Relaxed structures: GaAl2Se3

In GaAl2Se3, a fraction x of the Ga atoms was replaced by In. Every composition used one cell of 12 atoms with 2 of these sites, and the atoms and the lattice relaxed.

InGaAl4Se6 (Cm), relaxed in rev-vdW-DF2 (VASP):
{"group": "Cm", "cell": {"a": 17.126, "b": 3.8, "c": 9.866, "beta": 103.52}, "sites": [["Al", "2a", 0.074, 0.5, 0.085], ["Al", "2a", 0.1291, 0, 0.4313], ["Al", "2a", 0.3702, 0.5, 0.5653], ["Al", "2a", 0.4357, 0, 0.9127], ["Ga", "2a", 0.2447, 0, 0.3163], ["In", "2a", 0.2501, 0.5, 0.6893], ["Se", "2a", 0.0451, 0.5, 0.3255], ["Se", "2a", 0.14, 0, 0.6817], ["Se", "2a", 0.1635, 0, 0.0654], ["Se", "2a", 0.3417, 0.5, 0.3138], ["Se", "2a", 0.3504, 0.5, 0.9491], ["Se", "2a", 0.4553, 0, 0.6647]]}

InGaAl4Se6 (Cm), relaxed in r2SCAN+D3(BJ) (VASP):
{"group": "Cm", "cell": {"a": 17.2, "b": 3.773, "c": 9.882, "beta": 104.52}, "sites": [["Al", "2a", 0.0739, 0.5, 0.0859], ["Al", "2a", 0.1301, 0, 0.4292], ["Al", "2a", 0.3692, 0.5, 0.5671], ["Al", "2a", 0.4359, 0, 0.9121], ["Ga", "2a", 0.244, 0, 0.3167], ["In", "2a", 0.2509, 0.5, 0.6889], ["Se", "2a", 0.0471, 0.5, 0.3237], ["Se", "2a", 0.1423, 0, 0.6775], ["Se", "2a", 0.1617, 0, 0.0681], ["Se", "2a", 0.3392, 0.5, 0.3174], ["Se", "2a", 0.3524, 0.5, 0.947], ["Se", "2a", 0.4534, 0, 0.6665]]}

InAl2Se3 (C2/m), relaxed in rev-vdW-DF2 (VASP):
{"group": "C2/m", "cell": {"a": 17.376, "b": 3.825, "c": 9.928, "beta": 103.33}, "sites": [["Al", "4i", 0.0687, 0.5, 0.0835], ["Al", "4i", 0.1248, 0, 0.4325], ["In", "4i", 0.2483, 0, 0.3174], ["Se", "4i", 0.0438, 0.5, 0.327], ["Se", "4i", 0.1432, 0, 0.6815], ["Se", "4i", 0.154, 0, 0.0544]]}
